Relaxed structures: TiTaC

Films of TiTaC with (11-20) faces were cut to different thicknesses. Each has the bulk's composition, and bare surfaces. The in-plane lattice was held at the bulk's, and all atoms relaxed.

TiTaC (P3m1), relaxed in r2SCAN (VASP):
{"group": "P3m1", "cell": {"a": 3.078, "c": 4.916}, "sites": [["C", "1a", 0, 0, 0.0042], ["Ta", "1c", "2/3", "1/3", 0.7478], ["Ti", "1b", "1/3", "2/3", 0.248]]}

The (11-20) surface of TiTaC (P3m1), 4.6 Å film, relaxed in r2SCAN (VASP):
9
Lattice="4.9155 0 0 0 5.332 0 0 0 16.0538" pbc="T T F"
Ti 3.84 0.967 6.535
C 0.016 2.661 6.528
Ta 1.098 4.357 6.585
C 4.849 0.022 8.027
Ta 1.278 1.762 8.027
Ti 3.627 3.574 8.027
Ti 3.84 0.967 9.519
C 0.016 2.661 9.526
Ta 1.098 4.357 9.469

The (11-20) surface of TiTaC (P3m1), 4.6 Å film, relaxed in PBEsol (VASP):
9
Lattice="4.8823 0 0 0 5.2893 0 0 0 16.0538" pbc="T T F"
C 0.011 2.64 6.537
Ti 3.805 0.955 6.552
Ta 1.103 4.331 6.601
C 4.809 0.022 8.027
Ta 1.266 1.741 8.027
Ti 3.615 3.542 8.027
Ti 3.805 0.955 9.502
C 0.011 2.64 9.517
Ta 1.103 4.331 9.453

The (11-20) surface of TiTaC (P3m1), 6.1 Å film, relaxed in r2SCAN (VASP):
12
Lattice="4.9155 0 0 0 5.332 0 0 0 17.5807" pbc="T T F"
C 0.013 2.679 6.529
Ti 3.782 0.982 6.556
Ta 1.142 4.355 6.565
Ta 1.239 1.765 8.002
Ti 3.679 3.562 8.014
C 4.891 5.32 8.011
Ti 3.679 0.896 9.567
C 4.891 2.654 9.569
Ta 1.239 4.431 9.579
Ta 1.142 1.689 11.016
Ti 3.782 3.648 11.025
C 0.013 0.013 11.051

The (11-20) surface of TiTaC (P3m1), 7.6 Å film, relaxed in r2SCAN (VASP):
15
Lattice="4.9155 0 0 0 5.332 0 0 0 19.1076" pbc="T T F"
C 0.018 2.674 6.544
Ti 3.785 0.981 6.554
Ta 1.139 4.358 6.565
Ta 1.265 1.771 7.993
Ti 3.653 3.562 8.007
C 4.884 5.331 7.995
Ti 3.738 0.888 9.554
C 4.896 2.651 9.554
Ta 1.204 4.43 9.554
Ta 1.265 1.771 11.115
Ti 3.653 3.562 11.101
C 4.884 5.331 11.112
Ta 1.139 4.358 12.543
Ti 3.785 0.981 12.554
C 0.018 2.674 12.564
